Relaxed structures: C6H18Cl2N2Pd

In C6H18Cl2N2Pd, every Cl atom was replaced by F, Br or I. Each began in the structure of C6H18Cl2N2Pd, and the atoms and the lattice relaxed within its symmetry.

C6H18Cl2N2Pd (C2/m), relaxed in r2SCAN+rVV10 (our DFT code) (doubtful):
{"group": "C2/m", "cell": {"a": 8.774, "b": 8.173, "c": 7.476, "beta": 92.48}, "sites": [["C", "4i", 0.1643, 0, 0.665], ["C", "4i", 0.1916, 0.5, 0.4412], ["C", "4i", 0.2306, 0.5, 0.6416], ["Cl", "4g", 0, 0.2817, 0], ["H", "4i", 0.129, 0.5, 0.7203], ["H", "8j", 0.095, 0.108, 0.632], ["H", "8j", 0.1224, 0.3928, 0.4033], ["H", "8j", 0.2017, 0.1076, 0.3189], ["H", "8j", 0.2398, 0.4006, 0.1031], ["N", "4i", 0.1952, 0, 0.8605], ["Pd", "2a", 0, 0, 0]]}

C6H18Cl2N2Pd (C2/m), relaxed in rVV10 (Quantum ESPRESSO):
{"group": "C2/m", "cell": {"a": 8.808, "b": 8.136, "c": 7.579, "beta": 92.86}, "sites": [["C", "4i", 0.1648, 0, 0.663], ["C", "4i", 0.191, 0.5, 0.4417], ["C", "4i", 0.2297, 0.5, 0.6408], ["Cl", "4g", 0, 0.2876, 0], ["H", "4i", 0.1273, 0.5, 0.7183], ["H", "8j", 0.0949, 0.1094, 0.6296], ["H", "8j", 0.1213, 0.3913, 0.4034], ["H", "8j", 0.2024, 0.1091, 0.3189], ["H", "8j", 0.238, 0.399, 0.1054], ["N", "4i", 0.1958, 0, 0.8575], ["Pd", "2a", 0, 0, 0]]}

C6H18F2N2Pd (C2/m), unstable to distortion according to a learned potential, relaxed in rVV10 (Quantum ESPRESSO):
{"group": "C2/m", "cell": {"a": 8.206, "b": 7.374, "c": 7.443, "beta": 96.17}, "sites": [["C", "4i", 0.1739, 0, 0.6779], ["C", "4i", 0.1799, 0.5, 0.4328], ["C", "4i", 0.2357, 0.5, 0.6358], ["F", "4g", 0, 0.2747, 0], ["H", "4i", 0.1325, 0.5, 0.7187], ["H", "8j", 0.0968, 0.1204, 0.6439], ["H", "8j", 0.1026, 0.3804, 0.3952], ["H", "8j", 0.1884, 0.1199, 0.3247], ["H", "8j", 0.208, 0.3894, 0.0836], ["N", "4i", 0.2175, 0, 0.8771], ["Pd", "2a", 0, 0, 0]]}

C6H18Br2N2Pd (C2/m), relaxed in rVV10 (Quantum ESPRESSO):
{"group": "C2/m", "cell": {"a": 9.035, "b": 8.567, "c": 7.616, "beta": 92.54}, "sites": [["Br", "4g", 0, 0.2894, 0], ["C", "4i", 0.1623, 0, 0.6617], ["C", "4i", 0.1955, 0.5, 0.4406], ["C", "4i", 0.2304, 0.5, 0.6391], ["H", "4i", 0.129, 0.5, 0.7141], ["H", "8j", 0.0946, 0.1039, 0.6279], ["H", "8j", 0.1281, 0.3968, 0.4018], ["H", "8j", 0.2042, 0.1037, 0.3197], ["H", "8j", 0.2456, 0.4039, 0.1075], ["N", "4i", 0.1904, 0, 0.8556], ["Pd", "2a", 0, 0, 0]]}

C6H18I2N2Pd (C2/m), relaxed in rVV10 (Quantum ESPRESSO):
{"group": "C2/m", "cell": {"a": 9.394, "b": 9.205, "c": 7.652, "beta": 92.45}, "sites": [["C", "4i", 0.1582, 0, 0.6614], ["C", "4i", 0.2035, 0.5, 0.4376], ["C", "4i", 0.2339, 0.5, 0.6357], ["H", "4i", 0.1347, 0.5, 0.7071], ["H", "8j", 0.0934, 0.0968, 0.6271], ["H", "8j", 0.1393, 0.4039, 0.3979], ["H", "8j", 0.2042, 0.0967, 0.3217], ["H", "8j", 0.2448, 0.0896, 0.8917], ["I", "4g", 0, 0.2881, 0], ["N", "4i", 0.1835, 0, 0.8549], ["Pd", "2a", 0, 0, 0]]}

C6H18Br2N2Pd (C2/m), held on the lattice of C6H18Cl2N2Pd, relaxed in r2SCAN+rVV10 (our DFT code) (doubtful):
{"group": "C2/m", "cell": {"a": 8.772, "b": 8.174, "c": 7.482, "beta": 92.47}, "sites": [["Br", "4g", 0, 0.2943, 0], ["C", "4i", 0.1586, 0, 0.6569], ["C", "4i", 0.196, 0.5, 0.4465], ["C", "4i", 0.2324, 0.5, 0.6467], ["H", "4i", 0.1296, 0.5, 0.723], ["H", "8j", 0.0896, 0.108, 0.6233], ["H", "8j", 0.1272, 0.3928, 0.4074], ["H", "8j", 0.2005, 0.1077, 0.3124], ["H", "8j", 0.2453, 0.4008, 0.1128], ["N", "4i", 0.1891, 0, 0.8517], ["Pd", "2a", 0, 0, 0]]}

C6H18Br2N2Pd (C2/m), held on the lattice of C6H18Cl2N2Pd, relaxed in rVV10 (Quantum ESPRESSO):
{"group": "C2/m", "cell": {"a": 8.808, "b": 8.15, "c": 7.574, "beta": 92.86}, "sites": [["Br", "4g", 0, 0.2995, 0], ["C", "4i", 0.1585, 0, 0.6535], ["C", "4i", 0.1957, 0.5, 0.4482], ["C", "4i", 0.2315, 0.5, 0.6475], ["H", "4i", 0.1278, 0.5, 0.7224], ["H", "8j", 0.0891, 0.1093, 0.6193], ["H", "8j", 0.1265, 0.3915, 0.4085], ["H", "8j", 0.2012, 0.1089, 0.3108], ["H", "8j", 0.2445, 0.3994, 0.1161], ["N", "4i", 0.1889, 0, 0.8476], ["Pd", "2a", 0, 0, 0]]}
